Relaxed structures: NaHg

The crystal structure of NaHg was changed from Cmcm to CuPt type or CsCl type. The composition was held, and the atoms and the lattice relaxed within each structure's symmetry.

NaHg (Cmcm), relaxed in r2SCAN (VASP):
{"group": "Cmcm", "cell": {"a": 7.185, "b": 10.724, "c": 5.201}, "sites": [["Hg", "8g", 0.2104, 0.0893, 0.75], ["Na", "4c", 0, 0.1803, 0.25], ["Na", "4c", 0, 0.3747, 0.75]]}

NaHg (Cmcm), relaxed in PBEsol (GPAW):
{"group": "Cmcm", "cell": {"a": 7.115, "b": 10.812, "c": 5.14}, "sites": [["Hg", "8g", 0.2105, 0.084, 0.75], ["Na", "4c", 0, 0.1835, 0.25], ["Na", "4c", 0, 0.3703, 0.75]]}

NaHg (R-3m), relaxed in r2SCAN (VASP):
{"group": "R-3m", "cell": {"a": 3.536, "c": 14.608}, "sites": [["Hg", "3b", 0, 0, 0.5], ["Na", "3a", 0, 0, 0]]}

NaHg (R-3m), relaxed in PBEsol (GPAW) (doubtful: it relaxed to a cell whose proportions differ from the given one's by over 8%):
{"group": "R-3m", "cell": {"a": 3.373, "c": 15.311}, "sites": [["Hg", "3b", 0, 0, 0.5], ["Na", "3a", 0, 0, 0]]}

NaHg (Pm-3m), relaxed in r2SCAN (VASP):
{"group": "Pm-3m", "cell": {"a": 3.667}, "sites": [["Hg", "1b", 0.5, 0.5, 0.5], ["Na", "1a", 0, 0, 0]]}

NaHg (Pm-3m), relaxed in PBEsol (GPAW):
{"group": "Pm-3m", "cell": {"a": 3.653}, "sites": [["Hg", "1b", 0.5, 0.5, 0.5], ["Na", "1a", 0, 0, 0]]}
